Relaxed structures: CoAl

In CoAl, one Al atom in 16 was replaced by V, W or Ir. All runs used one cell of 32 atoms, in which the atoms and the lattice relaxed.

CoAl (Pm-3m), relaxed in HSE12s:
{"group": "Pm-3m", "cell": {"a": 2.797}, "sites": [["Al", "1b", 0.5, 0.5, 0.5], ["Co", "1a", 0, 0, 0]]}

V substituting for Al in CoAl (Pm-3m), 1 in 16, relaxed in r2SCAN:
{"group": "Fm-3m", "cell": {"a": 11.304}, "sites": [["Al", "4a", 0, 0, 0], ["Al", "8c", 0.25, 0.25, 0.25], ["Al", "24d", 0, 0.25, 0.25], ["Al", "24e", 0, 0, 0.2488], ["Co", "32f", 0.1235, 0.1235, 0.3765], ["Co", "32f", 0.1253, 0.1253, 0.1253], ["V", "4b", 0, 0, 0.5]]}

V substituting for Al in CoAl (Pm-3m), 1 in 16, relaxed in PBEsol:
{"group": "Fm-3m", "cell": {"a": 11.298}, "sites": [["Al", "4a", 0, 0, 0], ["Al", "8c", 0.25, 0.25, 0.25], ["Al", "24d", 0, 0.25, 0.25], ["Al", "24e", 0, 0, 0.249], ["Co", "32f", 0.1234, 0.1234, 0.3766], ["Co", "32f", 0.1254, 0.1254, 0.1254], ["V", "4b", 0, 0, 0.5]]}

V substituting for Al in CoAl (Pm-3m), 1 in 16, relaxed in r2SCAN+rVV10:
{"group": "Fm-3m", "cell": {"a": 11.281}, "sites": [["Al", "4a", 0, 0, 0], ["Al", "8c", 0.25, 0.25, 0.25], ["Al", "24d", 0, 0.25, 0.25], ["Al", "24e", 0, 0, 0.2488], ["Co", "32f", 0.1235, 0.1235, 0.3765], ["Co", "32f", 0.1253, 0.1253, 0.1253], ["V", "4b", 0, 0, 0.5]]}

W substituting for Al in CoAl (Pm-3m), 1 in 16, spin-polarized, relaxed in r2SCAN:
{"group": "Fm-3m", "cell": {"a": 11.379}, "sites": [["Al", "4a", 0, 0, 0], ["Al", "8c", 0.25, 0.25, 0.25], ["Al", "24d", 0, 0.25, 0.25], ["Al", "24e", 0, 0, 0.2467], ["Co", "32f", 0.1242, 0.1242, 0.3758], ["Co", "32f", 0.1258, 0.1258, 0.1258], ["W", "4b", 0, 0, 0.5]]}

W substituting for Al in CoAl (Pm-3m), 1 in 16, spin-polarized, relaxed in PBEsol:
{"group": "Fm-3m", "cell": {"a": 11.349}, "sites": [["Al", "4a", 0, 0, 0], ["Al", "8c", 0.25, 0.25, 0.25], ["Al", "24d", 0, 0.25, 0.25], ["Al", "24e", 0, 0, 0.2471], ["Co", "32f", 0.1243, 0.1243, 0.3757], ["Co", "32f", 0.1256, 0.1256, 0.1256], ["W", "4b", 0, 0, 0.5]]}

W substituting for Al in CoAl (Pm-3m), 1 in 16, spin-polarized, relaxed in r2SCAN+rVV10:
{"group": "Fm-3m", "cell": {"a": 11.354}, "sites": [["Al", "4a", 0, 0, 0], ["Al", "8c", 0.25, 0.25, 0.25], ["Al", "24d", 0, 0.25, 0.25], ["Al", "24e", 0, 0, 0.2467], ["Co", "32f", 0.1242, 0.1242, 0.3758], ["Co", "32f", 0.1258, 0.1258, 0.1258], ["W", "4b", 0, 0, 0.5]]}

Ir substituting for Al in CoAl (Pm-3m), 1 in 16, relaxed in r2SCAN:
{"group": "Fm-3m", "cell": {"a": 11.333}, "sites": [["Al", "4a", 0, 0, 0], ["Al", "8c", 0.25, 0.25, 0.25], ["Al", "24d", 0, 0.25, 0.25], ["Al", "24e", 0, 0, 0.2525], ["Co", "32f", 0.1247, 0.1247, 0.1247], ["Co", "32f", 0.127, 0.127, 0.373], ["Ir", "4b", 0, 0, 0.5]]}

Ir substituting for Al in CoAl (Pm-3m), 1 in 16, relaxed in PBEsol:
{"group": "Fm-3m", "cell": {"a": 11.328}, "sites": [["Al", "4a", 0, 0, 0], ["Al", "8c", 0.25, 0.25, 0.25], ["Al", "24d", 0, 0.25, 0.25], ["Al", "24e", 0, 0, 0.2525], ["Co", "32f", 0.1247, 0.1247, 0.1247], ["Co", "32f", 0.1268, 0.1268, 0.3732], ["Ir", "4b", 0, 0, 0.5]]}

Ir substituting for Al in CoAl (Pm-3m), 1 in 16, relaxed in r2SCAN+rVV10:
{"group": "Fm-3m", "cell": {"a": 11.31}, "sites": [["Al", "4a", 0, 0, 0], ["Al", "8c", 0.25, 0.25, 0.25], ["Al", "24d", 0, 0.25, 0.25], ["Al", "24e", 0, 0, 0.2524], ["Co", "32f", 0.1247, 0.1247, 0.1247], ["Co", "32f", 0.127, 0.127, 0.373], ["Ir", "4b", 0, 0, 0.5]]}

Ir substituting for Al in CoAl (Pm-3m), 1 in 16, relaxed in HSE06:
{"group": "Fm-3m", "cell": {"a": 11.281}, "sites": [["Al", "4a", 0, 0, 0], ["Al", "8c", 0.25, 0.25, 0.25], ["Al", "24d", 0, 0.25, 0.25], ["Al", "24e", 0, 0, 0.254], ["Co", "32f", 0.1245, 0.1245, 0.1245], ["Co", "32f", 0.1278, 0.1278, 0.3722], ["Ir", "4b", 0, 0, 0.5]]}

Ir substituting for Al in CoAl (Pm-3m), 1 in 16, relaxed in HSE12s:
{"group": "Fm-3m", "cell": {"a": 11.236}, "sites": [["Al", "4a", 0, 0, 0], ["Al", "8c", 0.25, 0.25, 0.25], ["Al", "24d", 0, 0.25, 0.25], ["Al", "24e", 0, 0, 0.2546], ["Co", "32f", 0.1245, 0.1245, 0.1245], ["Co", "32f", 0.1286, 0.1286, 0.3714], ["Ir", "4b", 0, 0, 0.5]]}
